Relaxed structures: Bi3As5

Hydrostatic pressure was applied to Bi3As5. The atoms and the lattice relaxed at each pressure.

Bi3As5 (R3m), at 1 GPa, relaxed in PBEsol (VASP):
{"group": "R3m", "cell": {"a": 8.19, "c": 10.586}, "sites": [["As", "3a", 0, 0, 0.2381], ["As", "3a", 0, 0, 0.7778], ["As", "9b", 0.1793, 0.3585, 0.5648], ["Bi", "9b", 0.0004, 0.5002, 0.7632]]}

Bi3As5 (R3m), at 2 GPa, relaxed in PBEsol (VASP):
{"group": "R3m", "cell": {"a": 8.162, "c": 10.469}, "sites": [["As", "3a", 0, 0, 0.2388], ["As", "3a", 0, 0, 0.7766], ["As", "9b", 0.1792, 0.3583, 0.5657], ["Bi", "9b", 0.1668, 0.3336, 0.0958]]}

Bi3As5 (R3m), at 3 GPa, relaxed in PBEsol (VASP):
{"group": "R3m", "cell": {"a": 8.135, "c": 10.366}, "sites": [["As", "3a", 0, 0, 0.2394], ["As", "3a", 0, 0, 0.7756], ["As", "9b", 0.179, 0.358, 0.5665], ["Bi", "9b", 0.1671, 0.3341, 0.0952]]}
